Relaxed structures from a DFT study of P on Y's site in Y2O3 (Ia-3)

They can include metastable forms and reference structures, such as a clean host or a free molecule. Learned potentials proposed many of the starting structures, and made any amorphous part.

A periodic cell (O48PY31, charge +2), relaxed in r2SCAN:
80
Lattice="0 0 -10.6087 0 10.6087 0 10.6087 0 0" pbc="T T T"
Y 8.004 2.232 -10.571
Y 2.633 2.968 -10.545
O 9.431 9.425 -9.939
O 3.859 1.387 -9.578
O 6.838 3.906 -9.575
O 1.488 6.761 -9.586
O 9.936 1.177 -9.424
O 1.185 9.936 -9.435
O 6.36 6.835 -9.259
O 1.034 3.86 -9.223
O 4.139 9.123 -9.245
O 6.76 1.025 -9.121
O 3.912 4.25 -9.115
O 9.243 6.474 -9.125
Y 0.043 8.007 -8.377
Y 5.335 2.665 -8.302
Y 2.967 0.066 -7.979
Y 7.627 5.333 -7.967
Y 8.376 10.566 -8.009
Y 2.31 5.34 -7.946
Y 0.065 2.631 -7.645
Y 5.273 7.963 -7.629
O 1.387 1.033 -6.751
O 9.257 4.247 -6.841
O 3.913 6.366 -6.782
O 9.581 9.118 -6.763
O 6.7 9.572 -6.843
O 4.248 1.493 -6.698
O 6.364 3.826 -6.699
O 1.035 6.841 -6.703
O 9.121 1.365 -6.475
O 1.493 3.913 -6.363
O 6.78 6.693 -6.369
O 3.771 9.257 -6.363
Y 10.607 0 -5.306
Y 2.665 2.311 -5.274
Y 7.963 2.983 -5.336
Y 5.303 5.303 -5.307
Y 10.607 5.303 -5.307
Y 2.644 7.627 -5.275
Y 7.942 8.296 -5.341
Y 5.301 10.607 -5.307
O 6.833 1.35 -4.252
O 3.825 3.914 -4.245
O 9.115 6.696 -4.249
O 1.483 9.243 -4.139
O 1.026 1.49 -3.851
O 9.573 3.767 -3.91
O 4.243 6.782 -3.916
O 6.359 9.114 -3.917
O 9.218 9.575 -3.862
O 3.906 1.036 -3.77
O 6.693 4.242 -3.831
O 1.349 6.36 -3.774
Y 5.332 2.645 -2.984
Y 10.541 7.976 -2.971
Y 8.296 5.267 -2.669
Y 2.231 0.041 -2.603
Y 2.981 5.276 -2.647
Y 7.636 10.542 -2.636
Y 5.27 7.943 -2.313
Y 10.564 2.599 -2.233
O 1.364 4.136 -1.489
O 6.695 6.359 -1.497
O 3.847 9.582 -1.492
O 6.469 1.486 -1.369
O 4.246 3.772 -1.355
O 9.572 6.747 -1.391
O 9.422 0.677 -1.179
O 0.672 9.433 -1.187
O 9.118 3.848 -1.028
O 3.768 6.702 -1.038
O 6.748 9.22 -1.035
O 1.18 1.188 -0.676
Y 7.973 7.639 -0.069
Y 5.303 0 -0.004
P 10.606 0 -0.003
Y 0 5.304 -0.003
Y 5.302 5.303 -0.003
Y 2.602 8.377 -0.042

A periodic cell (O48PY31), relaxed in r2SCAN:
80
Lattice="0 0 -10.6087 0 10.6087 0 10.6087 0 0" pbc="T T T"
Y 2.666 2.988 -10.55
Y 0.014 5.289 -10.598
Y 7.948 7.613 -10.585
O 3.819 1.366 -9.567
O 6.788 3.902 -9.589
O 1.495 6.766 -9.553
O 1.357 9.835 -9.483
O 8.91 9.064 -9.33
O 1.078 3.836 -9.207
O 6.327 6.758 -9.231
O 4.218 9.077 -9.219
O 6.645 0.999 -9.132
O 9.376 1.719 -9.084
O 3.914 4.248 -9.126
O 9.264 6.289 -9.094
Y 5.337 2.635 -8.324
Y 10.528 7.972 -8.336
Y 3.014 0.034 -7.96
Y 8.339 0.048 -7.992
Y 7.622 5.261 -7.967
Y 2.306 5.329 -7.944
Y 10.588 2.663 -7.6
Y 5.34 7.95 -7.607
O 1.394 1.016 -6.799
O 9.235 4.282 -6.753
O 3.943 6.348 -6.794
O 6.702 9.573 -6.799
O 4.253 1.476 -6.716
O 6.358 3.785 -6.683
O 1.045 6.828 -6.688
O 9.65 9.137 -6.64
O 6.826 6.671 -6.354
O 3.797 9.23 -6.36
O 1.521 3.956 -6.322
O 9.168 1.388 -6.247
Y 0.004 0.014 -5.271
Y 2.669 2.319 -5.321
Y 7.978 2.995 -5.277
Y 0.009 5.328 -5.306
Y 5.328 5.294 -5.31
Y 2.664 7.602 -5.298
Y 7.981 8.318 -5.329
Y 5.335 10.6 -5.333
O 6.777 1.375 -4.288
O 3.833 3.91 -4.267
O 9.137 6.712 -4.239
O 1.531 9.217 -4.189
O 6.34 9.085 -3.964
O 1.119 1.501 -3.868
O 9.596 3.848 -3.913
O 4.261 6.764 -3.933
O 3.949 1.036 -3.836
O 6.704 4.266 -3.8
O 1.379 6.351 -3.774
O 9.241 9.55 -3.801
Y 5.33 2.641 -3.001
Y 10.577 7.957 -2.992
Y 7.603 0.006 -2.659
Y 3.002 5.258 -2.659
Y 2.393 10.6 -2.719
Y 8.316 5.318 -2.637
Y 10.558 2.662 -2.332
Y 5.338 7.924 -2.342
O 9.06 1.29 -1.764
O 1.412 4.173 -1.46
O 6.682 6.323 -1.505
O 3.928 9.51 -1.521
O 6.259 1.44 -1.385
O 4.247 3.77 -1.373
O 9.609 6.83 -1.355
O 1.038 9.242 -1.285
O 3.819 6.643 -1.059
O 6.788 9.199 -1.058
O 9.132 3.995 -1.019
O 1.451 1.074 -0.826
P 0.514 10.434 -0.193
Y 8.004 2.276 -0.035
Y 5.33 5.26 -0.016
Y 2.755 8.24 -0.019
Y 5.331 10.587 -0.005

A periodic cell (O48PY31, charge +1, atomic moments summing to 0.7 μB), relaxed in r2SCAN:
80
Lattice="0 0 -10.6087 0 10.6087 0 10.6087 0 0" pbc="T T T"
Y 2.686 3.035 -10.548
P 0.284 0.282 -10.328
O 3.843 1.392 -9.577
O 6.808 3.911 -9.597
O 1.471 6.785 -9.547
O 9.991 1.227 -9.432
O 8.995 9.128 -9.428
O 1.18 9.991 -9.382
O 6.327 6.793 -9.252
O 1.038 3.84 -9.221
O 4.159 9.139 -9.218
O 6.788 1.066 -9.145
O 3.914 4.262 -9.124
O 9.245 6.311 -9.122
Y 5.349 2.657 -8.319
Y 10.516 7.95 -8.339
Y 2.295 5.346 -7.956
Y 7.606 5.302 -7.976
Y 3.04 0.064 -7.927
Y 8.281 10.52 -7.95
Y 0.068 2.685 -7.576
Y 5.284 7.947 -7.634
O 1.395 1.035 -6.774
O 9.237 4.248 -6.824
O 3.913 6.346 -6.804
O 6.669 9.554 -6.814
O 4.265 1.49 -6.701
O 6.35 3.809 -6.701
O 1.017 6.807 -6.703
O 9.594 9.112 -6.654
O 9.142 1.393 -6.459
O 1.49 3.913 -6.35
O 6.781 6.678 -6.371
O 3.792 9.233 -6.364
Y 10.588 0.004 -5.289
Y 2.66 2.292 -5.267
Y 7.95 2.978 -5.331
Y 5.301 5.301 -5.312
Y 10.588 5.319 -5.314
Y 2.639 7.602 -5.312
Y 7.949 8.28 -5.307
Y 5.3 10.587 -5.295
O 6.796 1.361 -4.288
O 3.811 3.911 -4.267
O 9.093 6.665 -4.276
O 1.493 9.241 -4.302
O 9.557 3.8 -3.944
O 4.243 6.781 -3.932
O 6.34 9.091 -3.949
O 3.913 1.014 -3.805
O 1.069 1.47 -3.827
O 6.681 4.241 -3.834
O 1.364 6.324 -3.818
O 9.224 9.56 -3.826
Y 5.303 2.636 -3.009
Y 10.599 7.955 -2.988
Y 2.983 5.28 -2.666
Y 8.281 5.308 -2.667
Y 2.275 10.513 -2.667
Y 7.629 10.599 -2.657
Y 10.525 2.662 -2.333
Y 5.312 7.947 -2.334
O 9.131 1.187 -1.622
O 1.397 4.155 -1.476
O 6.667 6.336 -1.522
O 1.194 8.986 -1.49
O 3.962 9.591 -1.503
O 6.313 1.491 -1.371
O 4.25 3.788 -1.378
O 9.56 6.788 -1.39
O 3.804 6.668 -1.057
O 6.79 9.223 -1.054
O 9.116 3.96 -1.021
O 1.231 1.179 -0.616
Y 7.95 2.274 -0.102
Y 2.667 8.279 -0.09
Y 0.007 5.323 -0.029
Y 5.322 5.297 -0.027
Y 7.956 7.626 -0.014
Y 5.325 10.584 -0.001

A periodic cell (O48PY31, charge +2), relaxed in r2SCAN:
80
Lattice="0 0 -10.6087 0 10.6087 0 10.6087 0 0" pbc="T T T"
Y 7.926 2.317 -10.607
Y 5.315 5.278 -10.591
Y 7.966 7.607 -10.605
Y 5.336 10.495 -10.596
O 6.789 3.909 -9.554
O 9.204 9.235 -9.552
O 1.497 6.733 -9.545
O 4.471 8.838 -9.506
O 9.554 1.496 -9.232
O 1.026 3.85 -9.246
O 6.396 6.752 -9.217
O 6.622 1.03 -9.107
O 3.904 4.138 -9.094
O 9.26 6.367 -9.101
O 3.386 0.928 -8.914
O 1.605 9.736 -8.875
Y 10.604 7.92 -8.269
Y 5.313 2.633 -8.189
Y 8.304 -0.001 -7.958
Y 2.321 5.309 -7.96
Y 7.626 5.303 -7.961
P 2.566 10.605 -7.957
Y 5.313 7.974 -7.73
Y 10.6 2.689 -7.649
O 1.607 0.875 -7.046
O 3.371 9.665 -6.996
O 9.26 4.245 -6.815
O 3.908 6.469 -6.821
O 6.621 9.578 -6.807
O 6.396 3.854 -6.701
O 1.025 6.76 -6.673
O 9.554 9.112 -6.686
O 9.204 1.373 -6.364
O 4.469 1.768 -6.412
O 1.5 3.875 -6.382
O 6.791 6.699 -6.368
Y 5.338 0.116 -5.316
Y 2.729 2.355 -5.274
Y 7.968 3.002 -5.313
Y 5.317 5.331 -5.325
Y 10.598 5.28 -5.299
Y 2.583 7.595 -5.309
Y 7.928 8.291 -5.31
Y 10.593 10.565 -5.275
O 6.821 1.371 -4.278
O 9.124 6.686 -4.259
O 1.53 9.231 -4.281
O 3.813 3.959 -4.239
O 1.043 1.483 -3.985
O 4.24 6.84 -3.967
O 9.562 3.806 -3.927
O 6.34 9.137 -3.935
O 3.936 1.035 -3.778
O 6.678 4.269 -3.832
O 1.397 6.362 -3.844
O 9.257 9.577 -3.817
Y 5.312 2.657 -2.983
Y 10.606 7.955 -2.979
Y 2.321 0.002 -2.654
Y 7.612 0.001 -2.653
Y 3.002 5.306 -2.656
Y 8.287 5.304 -2.653
Y 10.602 2.655 -2.333
Y 5.309 7.953 -2.327
O 9.258 1.031 -1.49
O 1.394 4.249 -1.469
O 6.676 6.341 -1.478
O 3.934 9.577 -1.527
O 6.339 1.472 -1.373
O 9.56 6.806 -1.383
O 4.242 3.772 -1.346
O 1.045 9.127 -1.325
O 3.811 6.652 -1.073
O 1.529 1.381 -1.026
O 9.123 3.921 -1.048
O 6.818 9.238 -1.031
Y 10.593 0.042 -0.033
Y 2.585 3.021 -0.008
Y 10.594 5.331 -0.011
Y 2.73 8.254 -0.032

A periodic cell (O48PY31), relaxed in r2SCAN:
80
Lattice="0 0 -10.6087 0 10.6087 0 10.6087 0 0" pbc="T T T"
Y 7.944 2.303 -10.602
Y 2.725 8.284 -10.575
Y 5.307 10.605 -10.584
O 4.109 1.638 -9.963
O 6.793 3.921 -9.586
O 1.484 6.708 -9.542
O 9.195 9.226 -9.536
O 4.439 8.919 -9.428
O 9.585 1.482 -9.208
O 1.031 3.816 -9.227
O 6.388 6.782 -9.215
O 6.74 1.018 -9.096
O 3.914 4.329 -9.105
O 9.239 6.334 -9.114
O 1.542 9.556 -8.681
Y 5.26 2.6 -8.342
Y 10.581 7.897 -8.236
Y 2.299 5.297 -7.958
Y 7.601 5.289 -7.967
Y 8.313 10.595 -7.937
P 2.603 10.477 -7.778
Y 5.279 7.971 -7.699
Y 0.009 2.652 -7.623
O 1.512 0.727 -6.827
O 9.259 4.229 -6.828
O 3.891 6.43 -6.802
O 6.608 9.565 -6.806
O 6.38 3.856 -6.709
O 1.005 6.738 -6.652
O 3.306 9.43 -6.662
O 9.522 9.074 -6.643
O 4.414 1.724 -6.507
O 1.485 3.846 -6.359
O 6.779 6.69 -6.362
O 9.188 1.361 -6.337
Y 5.288 0.096 -5.352
Y 2.709 2.306 -5.29
Y 7.934 2.996 -5.336
Y 5.29 5.305 -5.345
Y 10.592 5.264 -5.28
Y 2.581 7.617 -5.312
Y 7.9 8.278 -5.289
Y 10.588 10.548 -5.24
O 6.785 1.369 -4.315
O 3.792 3.945 -4.266
O 9.105 6.667 -4.248
O 1.488 9.211 -4.191
O 1.029 1.476 -3.951
O 4.238 6.846 -3.967
O 6.305 9.148 -3.951
O 9.539 3.785 -3.931
O 3.921 1.033 -3.782
O 6.669 4.266 -3.838
O 1.363 6.358 -3.835
O 9.226 9.535 -3.786
Y 5.308 2.665 -2.983
Y 10.599 7.942 -2.952
Y 7.602 0.005 -2.662
Y 3.005 5.336 -2.668
Y 2.312 0.003 -2.608
Y 8.281 5.285 -2.647
Y 0.004 2.654 -2.313
Y 5.304 7.978 -2.316
O 9.269 1.002 -1.466
O 1.366 4.291 -1.54
O 6.686 6.357 -1.493
O 3.924 9.561 -1.52
O 6.422 1.509 -1.428
O 4.279 3.893 -1.431
O 9.556 6.782 -1.37
O 1.039 9.119 -1.273
O 3.799 6.699 -1.055
O 6.853 9.225 -1.088
O 1.481 1.398 -1.032
O 9.126 3.911 -1.044
Y -0.001 0.049 -0.001
Y 2.689 3.039 -0.035
Y 0.004 5.305 -0.002
Y 5.308 5.315 0
Y 7.965 7.622 -0.001

A periodic cell (O48PY31, charge +1, atomic moments summing to 0.7 μB), relaxed in r2SCAN:
80
Lattice="0 0 -10.6087 0 10.6087 0 10.6087 0 0" pbc="T T T"
Y 5.281 0.005 -10.572
Y 7.946 2.309 -10.599
Y 2.744 8.273 -10.603
O 3.949 1.51 -9.774
O 6.787 3.913 -9.586
O 1.479 6.742 -9.535
O 9.226 9.226 -9.535
O 4.385 8.969 -9.379
O 9.595 1.482 -9.217
O 1.04 3.834 -9.233
O 6.389 6.783 -9.23
O 6.728 1.023 -9.104
O 3.921 4.311 -9.105
O 9.237 6.334 -9.106
O 1.605 9.637 -8.722
Y 5.253 2.594 -8.319
Y 10.56 7.874 -8.243
Y 2.315 5.309 -7.963
Y 7.594 5.278 -7.974
Y 8.314 10.604 -7.949
Y 5.306 7.954 -7.725
P 2.525 10.397 -7.697
Y 10.598 2.692 -7.645
O 1.56 0.748 -6.896
O 9.248 4.245 -6.828
O 3.897 6.459 -6.794
O 6.608 9.564 -6.809
O 6.356 3.833 -6.698
O 1.011 6.744 -6.656
O 9.543 9.094 -6.65
O 3.268 9.438 -6.71
O 4.321 1.606 -6.579
O 1.489 3.845 -6.374
O 6.79 6.689 -6.372
O 9.214 1.37 -6.347
Y 5.332 0.114 -5.332
Y 2.725 2.332 -5.277
Y 7.947 3.001 -5.336
Y 5.307 5.322 -5.335
Y 10.596 5.266 -5.283
Y 2.572 7.578 -5.279
Y 7.911 8.277 -5.293
Y 10.555 10.556 -5.213
O 6.803 1.377 -4.307
O 3.812 3.951 -4.271
O 9.12 6.678 -4.254
O 1.498 9.22 -4.222
O 1.044 1.483 -3.981
O 4.242 6.841 -3.955
O 6.309 9.147 -3.954
O 9.547 3.792 -3.935
O 3.938 1.04 -3.791
O 6.683 4.272 -3.836
O 1.371 6.352 -3.825
O 9.225 9.548 -3.783
Y 5.317 2.671 -2.985
Y 10.601 7.945 -2.949
Y 3.006 5.315 -2.656
Y 2.327 0.01 -2.624
Y 7.593 -0.001 -2.641
Y 8.292 5.298 -2.648
Y 0.013 2.665 -2.326
Y 5.318 7.974 -2.313
O 9.258 1.019 -1.486
O 1.372 4.287 -1.528
O 6.693 6.354 -1.492
O 3.929 9.56 -1.524
O 6.392 1.51 -1.408
O 4.278 3.856 -1.41
O 9.567 6.792 -1.369
O 1.054 9.123 -1.283
O 1.482 1.397 -1.054
O 3.812 6.687 -1.058
O 6.84 9.23 -1.062
O 9.131 3.914 -1.047
Y 10.594 0.059 -0.038
Y 2.683 3.016 -0.017
Y 0.009 5.307 -0.012
Y 5.315 5.303 0
Y 7.972 7.628 -0.011

A periodic cell (O48PY31), relaxed in r2SCAN:
80
Lattice="0 0 -10.6087 0 10.6087 0 10.6087 0 0" pbc="T T T"
Y 5.312 5.268 -10.602
O 6.815 3.937 -9.561
O 1.492 6.739 -9.582
O 9.224 9.231 -9.596
O 3.555 1.06 -9.531
O 9.551 1.503 -9.277
O 1.032 3.832 -9.26
O 6.635 1.021 -9.157
O 6.313 6.832 -9.245
O 4.102 9.22 -9.19
O 1.664 9.814 -9.235
O 3.916 4.14 -9.121
O 9.251 6.385 -9.092
P 3.045 10.423 -8.534
Y 0.022 7.952 -8.302
Y 5.322 2.626 -8.226
Y 8.311 0 -7.984
Y 2.31 5.287 -7.963
Y 7.609 5.331 -7.947
Y 10.6 2.657 -7.621
Y 5.291 7.967 -7.528
O 9.229 4.291 -6.799
O 3.924 6.285 -6.826
O 6.724 9.57 -6.838
O 1.256 1.162 -6.746
O 6.391 3.848 -6.72
O 1.042 6.8 -6.708
O 9.586 9.118 -6.728
O 4.463 1.696 -6.517
O 9.053 1.375 -6.389
O 1.509 3.961 -6.367
O 6.775 6.696 -6.34
O 4.059 9.004 -6.045
Y 0.033 0.023 -5.358
Y 5.294 0.013 -5.352
Y 2.657 2.253 -5.403
Y 7.956 2.996 -5.32
Y 0.011 5.298 -5.319
Y 5.282 5.263 -5.315
Y 2.671 7.584 -5.285
Y 7.968 8.317 -5.322
O 3.794 3.9 -4.256
O 9.115 6.685 -4.28
O 1.482 9.209 -4.272
O 6.837 1.387 -4.231
O 1.045 1.469 -3.911
O 9.567 3.813 -3.941
O 4.271 6.721 -3.9
O 6.406 9.1 -3.908
O 3.924 1.013 -3.796
O 6.676 4.258 -3.821
O 1.371 6.316 -3.78
O 9.241 9.571 -3.83
Y 5.287 2.627 -3.039
Y 10.598 7.954 -3.031
Y 3.002 5.251 -2.667
Y 8.3 5.303 -2.676
Y 2.31 10.602 -2.706
Y 7.63 10.604 -2.697
Y 5.336 7.915 -2.359
Y 0.004 2.657 -2.348
O 9.232 1.06 -1.512
O 1.38 4.243 -1.467
O 6.694 6.329 -1.48
O 3.951 9.516 -1.515
O 6.323 1.478 -1.379
O 4.253 3.753 -1.359
O 9.56 6.8 -1.386
O 1.033 9.098 -1.387
O 1.492 1.38 -1.082
O 9.113 3.935 -1.052
O 3.824 6.643 -1.046
O 6.81 9.224 -1.023
Y 10.601 0.053 -0.067
Y 2.641 8.243 -0.143
Y 5.362 10.588 -0.089
Y 7.943 2.327 -0.014
Y 2.602 2.977 -0.011
Y 10.596 5.309 -0.015
Y 7.968 7.607 0.001

A periodic cell (O96PY63, charge +2), relaxed in r2SCAN:
160
Lattice="-10.6087 -10.6087 0 -10.6087 0 -10.6087 0 -10.6087 -10.6087" pbc="T T T"
O -12.002 -11.985 -20.163
O -14.875 -14.428 -19.837
O -17.319 -17.103 -19.718
Y -13.604 -15.911 -18.564
Y -12.899 -10.609 -18.565
P -8.045 -10.611 -18.565
Y -10.628 -7.91 -18.252
Y -15.915 -13.258 -18.221
O -9 -9.735 -17.658
O -17.291 -14.891 -17.423
O -14.518 -11.648 -17.411
O -14.825 -17.367 -17.301
O -11.634 -12.103 -17.287
O -16.76 -19.445 -17.014
O -19.738 -17.353 -16.976
O -14.423 -14.528 -16.952
O -12.001 -9.233 -16.966
Y -15.881 -21.092 -15.911
Y -13.257 -18.215 -15.915
Y -15.91 -15.91 -15.911
Y -18.573 -13.607 -15.918
Y -13.268 -12.926 -15.916
Y -10.62 -10.651 -15.872
Y -7.885 -8.252 -15.869
O -14.41 -19.844 -14.864
O -12.095 -14.535 -14.864
O -9.071 -11.981 -14.888
O -14.411 -9.228 -14.881
O -17.413 -17.273 -14.834
O -16.962 -14.417 -14.551
O -9.565 -9.126 -14.59
O -11.653 -17.411 -14.53
O -14.854 -12.102 -14.539
O -11.664 -6.799 -14.539
O -14.536 -16.961 -14.418
O -19.853 -14.869 -14.421
O -9.218 -14.86 -14.438
O -11.96 -11.641 -14.427
O -6.678 -9.58 -14.369
Y -15.908 -18.554 -13.577
Y -10.614 -13.268 -13.588
Y -18.241 -15.914 -13.261
Y -12.925 -15.913 -13.261
Y -13.611 -10.597 -13.266
Y -3.001 -10.622 -13.254
Y -12.929 -5.304 -13.261
Y -8.297 -10.603 -13.233
Y -10.614 -18.558 -12.934
Y -15.908 -13.273 -12.943
Y -5.311 -13.26 -12.905
Y -10.622 -7.96 -12.924
O -17.287 -11.638 -12.152
O -11.96 -20.184 -12.094
O -9.219 -16.965 -12.084
O -14.537 -14.866 -12.103
O -6.685 -11.66 -12.086
O -12.003 -9.563 -12.104
O -9.245 -6.349 -12.1
O -11.653 -14.415 -11.991
O -9.574 -12.102 -11.987
O -14.912 -9.14 -11.982
O -4.244 -9.115 -11.982
O -6.353 -6.801 -11.97
O -11.664 -3.81 -11.982
O -20.174 -12.092 -11.932
O -12.095 -17.291 -11.658
O -17.414 -14.554 -11.688
O -14.411 -11.983 -11.656
O -9.133 -9.225 -11.654
O -6.799 -14.553 -11.644
O -3.802 -11.989 -11.639
O -12.113 -6.688 -11.648
Y -18.494 -12.967 -10.652
Y -10.619 -21.176 -10.649
Y -8.034 -18.191 -10.624
Y -10.623 -15.886 -10.608
Y -13.258 -13.612 -10.606
Y -7.959 -12.917 -10.597
Y -15.883 -10.734 -10.608
Y -10.628 -10.608 -10.602
Y -5.308 -10.607 -10.598
Y -13.299 -8.3 -10.609
Y -2.659 -8.291 -10.605
Y -7.964 -7.611 -10.604
Y -15.913 -5.33 -10.592
Y -10.617 -5.307 -10.616
Y -5.302 -5.307 -10.609
Y -13.262 -2.996 -10.605
O -9.106 -14.543 -9.555
O -12.126 -11.983 -9.557
O -6.799 -9.225 -9.566
O -3.814 -6.689 -9.57
O -16.759 -12.384 -9.508
O -14.435 -6.693 -9.543
O -9.13 -3.866 -9.546
O -9.592 -17.389 -9.248
O -14.824 -14.461 -9.22
O -6.35 -12.099 -9.225
O -11.699 -9.118 -9.227
O -1.025 -9.115 -9.234
O -9.568 -6.775 -9.227
O -11.977 -14.866 -9.116
O -9.243 -11.652 -9.114
O -14.631 -9.575 -9.113
O -3.909 -9.57 -9.11
O -6.682 -6.327 -9.097
O -11.979 -4.248 -9.098
O -17.841 -9.686 -8.912
O -9.002 -0.874 -8.866
Y -10.616 -13.257 -8.289
Y -5.306 -7.96 -8.301
Y -10.628 -2.699 -8.269
Y -15.908 -7.969 -8.178
Y -8.301 -15.923 -7.952
Y -12.952 -10.609 -7.956
Y -7.619 -10.609 -7.956
Y -8.301 -5.295 -7.961
Y -2.995 -5.307 -7.957
Y -5.299 -2.642 -7.734
Y -10.617 -7.961 -7.623
O -7.239 -0.932 -6.999
O -14.631 -11.643 -6.799
O -9.243 -9.566 -6.799
O -11.977 -6.351 -6.796
O -1.37 -6.361 -6.814
O -6.71 -4.116 -6.803
O -9.568 -14.443 -6.685
O -11.699 -12.1 -6.686
O -6.351 -9.119 -6.688
O -4.266 -6.79 -6.684
O -9.591 -3.829 -6.665
O -12.126 -9.235 -6.355
O -9.106 -6.675 -6.357
O -3.825 -3.916 -6.37
O -6.798 -11.992 -6.346
Y -13.298 -12.919 -5.303
Y -10.628 -10.61 -5.311
Y -5.308 -10.61 -5.314
Y -7.959 -8.301 -5.315
Y -2.654 -7.613 -5.307
Y -10.623 -5.331 -5.305
Y -5.304 -5.279 -5.32
Y -0.009 -5.303 -5.296
Y -8.033 -3.024 -5.292
O -9.132 -11.993 -4.258
O -6.799 -6.665 -4.269
O -1.504 -3.922 -4.265
O -9.574 -9.116 -3.925
O -6.374 -3.774 -3.945
O -4.302 -1.47 -3.93
O -12.002 -11.655 -3.808
O -6.686 -9.558 -3.826
O -3.935 -6.335 -3.83
Y -10.622 -13.258 -2.989
Y -5.312 -7.958 -3.007
Y -8.298 -10.615 -2.679
Y -7.597 -5.304 -2.653
O -3.936 -4.275 -1.474
O -6.374 -6.833 -1.359
O -9.071 -9.236 -1.023

A periodic cell (O96PY63), relaxed in r2SCAN:
160
Lattice="-10.6087 -10.6087 0 -10.6087 0 -10.6087 0 -10.6087 -10.6087" pbc="T T T"
O -12.018 -11.98 -20.148
O -14.857 -14.392 -19.84
O -17.3 -16.882 -19.731
Y -13.62 -15.923 -18.574
Y -12.898 -10.618 -18.539
P -8.008 -10.727 -18.402
Y -15.917 -13.261 -18.21
Y -10.593 -7.945 -18.23
O -9.094 -9.872 -17.455
O -17.305 -14.863 -17.392
O -14.532 -11.648 -17.401
O -14.835 -17.361 -17.318
O -11.668 -12.127 -17.26
O -16.785 -19.481 -17.11
O -19.725 -17.36 -16.965
O -14.434 -14.532 -16.952
O -12.019 -9.237 -16.947
Y -15.909 -21.107 -15.957
Y -13.283 -18.214 -15.941
Y -15.922 -15.935 -15.934
Y -10.627 -15.945 -15.896
Y -18.559 -13.6 -15.893
Y -13.284 -12.94 -15.896
Y -10.624 -10.662 -15.85
Y -15.915 -10.602 -15.903
Y -7.89 -8.298 -15.901
Y -10.599 -5.304 -15.9
O -14.429 -19.843 -14.879
O -12.113 -14.553 -14.854
O -14.407 -9.224 -14.906
O -17.425 -17.293 -14.838
O -9.113 -12.001 -14.828
O -9.566 -9.128 -14.562
O -11.677 -17.426 -14.532
O -16.95 -14.427 -14.531
O -14.875 -12.097 -14.542
O -11.646 -6.793 -14.536
O -14.549 -16.966 -14.421
O -19.843 -14.865 -14.404
O -9.237 -14.853 -14.449
O -11.981 -11.681 -14.406
O -6.682 -9.592 -14.396
Y -15.916 -18.562 -13.591
Y -10.617 -13.282 -13.576
Y -18.219 -15.908 -13.251
Y -12.932 -15.928 -13.252
Y -13.594 -10.598 -13.26
Y -3.001 -10.606 -13.262
Y -12.911 -5.297 -13.256
Y -8.302 -10.612 -13.237
Y -10.606 -18.554 -12.916
Y -15.899 -13.254 -12.915
Y -5.308 -13.235 -12.921
Y -10.599 -7.955 -12.918
O -9.242 -16.917 -12.151
O -11.97 -20.198 -12.064
O -14.537 -14.883 -12.088
O -17.289 -11.666 -12.15
O -6.678 -11.633 -12.08
O -11.953 -9.569 -12.108
O -9.222 -6.346 -12.09
O -11.66 -14.434 -11.978
O -9.566 -12.111 -11.968
O -14.793 -9.099 -12.04
O -4.247 -9.107 -11.98
O -6.341 -6.8 -11.968
O -11.643 -3.804 -11.978
O -20.168 -12.079 -11.891
O -6.795 -14.501 -11.668
O -14.362 -12 -11.702
O -12.084 -6.678 -11.654
O -12.1 -17.302 -11.644
O -17.412 -14.545 -11.647
O -3.798 -11.97 -11.644
O -9.106 -9.226 -11.646
Y -7.912 -18.168 -10.652
Y -10.599 -21.158 -10.605
Y -10.603 -15.91 -10.606
Y -13.258 -13.6 -10.609
Y -18.481 -12.932 -10.587
Y -7.952 -12.913 -10.593
Y -15.903 -10.605 -10.602
Y -10.61 -10.61 -10.597
Y -5.301 -10.605 -10.591
Y -13.261 -8.3 -10.611
Y -2.652 -8.3 -10.593
Y -7.955 -7.609 -10.597
Y -10.603 -5.298 -10.606
Y -5.297 -5.303 -10.597
Y -13.246 -2.981 -10.604
O -17.098 -8.96 -9.985
O -9.112 -14.531 -9.555
O -12.098 -11.991 -9.551
O -6.789 -9.223 -9.556
O -14.415 -6.671 -9.591
O -3.808 -6.69 -9.558
O -9.12 -3.888 -9.539
O -16.765 -12.301 -9.444
O -9.575 -17.404 -9.23
O -14.83 -14.453 -9.209
O -6.344 -12.092 -9.217
O -11.636 -9.121 -9.221
O -1.032 -9.114 -9.206
O -9.559 -6.783 -9.22
O -11.97 -14.87 -9.108
O -9.229 -11.65 -9.098
O -14.489 -9.578 -9.11
O -3.908 -9.571 -9.097
O -6.677 -6.338 -9.091
O -11.985 -4.263 -9.114
O -9.069 -1.022 -8.705
Y -15.955 -7.998 -8.354
Y -10.609 -13.26 -8.286
Y -5.298 -7.956 -8.287
Y -10.633 -2.704 -8.24
Y -8.301 -15.914 -7.957
Y -12.92 -10.605 -7.955
Y -2.981 -5.301 -7.954
Y -7.612 -10.604 -7.945
Y -8.301 -5.301 -7.948
Y -5.317 -2.629 -7.713
Y -10.607 -7.96 -7.607
O -14.612 -11.647 -6.802
O -9.231 -9.568 -6.783
O -1.348 -6.37 -6.814
O -11.979 -6.348 -6.804
O -6.698 -4.166 -6.809
O -9.565 -14.429 -6.664
O -11.673 -12.106 -6.665
O -6.347 -9.11 -6.676
O -4.25 -6.785 -6.681
O -9.598 -3.853 -6.66
O -7.324 -1.173 -6.693
O -3.806 -3.913 -6.362
O -6.804 -11.981 -6.336
O -12.104 -9.234 -6.339
O -9.111 -6.685 -6.343
Y -13.286 -12.911 -5.3
Y -10.609 -10.606 -5.291
Y -7.95 -8.294 -5.294
Y -2.641 -7.61 -5.304
Y -5.3 -5.271 -5.32
Y -8.029 -2.988 -5.321
O -6.788 -6.651 -4.294
O -1.484 -3.915 -4.258
O -9.114 -11.979 -4.22
O -6.365 -3.747 -3.965
O -9.567 -9.108 -3.918
O -4.288 -1.456 -3.939
O -11.991 -11.649 -3.794
O -6.677 -9.54 -3.798
O -3.914 -6.323 -3.832
Y -10.602 -13.245 -2.968
Y -5.286 -7.936 -2.991
Y -7.6 -5.27 -2.675
Y -8.285 -10.59 -2.624
O -3.911 -4.227 -1.502
O -6.324 -6.703 -1.445
O -9.129 -9.202 -1.03
Y -5.295 -5.287 -0.007
